Relaxed structures: NaBiCl4

Sheets with different numbers of (100) layers were taken from layered NaBiCl4, stacked as in the bulk. Indices refer to the conventional cell of the ordered crystal (C2/m). On the hexagonal axes of the simpler crystal in which Na and Bi aren't told apart, (100) is of the type {0001}. Each sheet stands free in vacuum, and its atoms and in-plane lattice relaxed.

A sheet of NaBiCl4 (C2/m), 1 layer, relaxed in PBE+D3(BJ) (Quantum ESPRESSO):
6
Lattice="7.1138 0 0 0 4.0635 0 0 0 16.0263" pbc="T T F"
Cl 2.475 0 6.456
Cl 5.839 2.032 6.605
Na 0 0 8.013
Bi 3.557 2.032 8.013
Cl 1.275 2.032 9.421
Cl 4.639 0 9.57

A sheet of NaBiCl4 (C2/m), 2 layers, relaxed in PBE+D3(BJ) (Quantum ESPRESSO):
12
Lattice="7.1332 0 0 0 4.0782 0 0 0 21.7984" pbc="T T F"
Cl 2.427 0 6.425
Cl 5.879 2.039 6.635
Bi 3.545 2.039 7.949
Na 7.122 0 8.099
Cl 1.31 2.039 9.439
Cl 4.606 0 9.498
Cl 3.642 2.039 12.3
Cl 6.938 0 12.359
Na 1.126 2.039 13.699
Bi 4.703 0 13.85
Cl 2.369 0 15.163
Cl 5.821 2.039 15.373
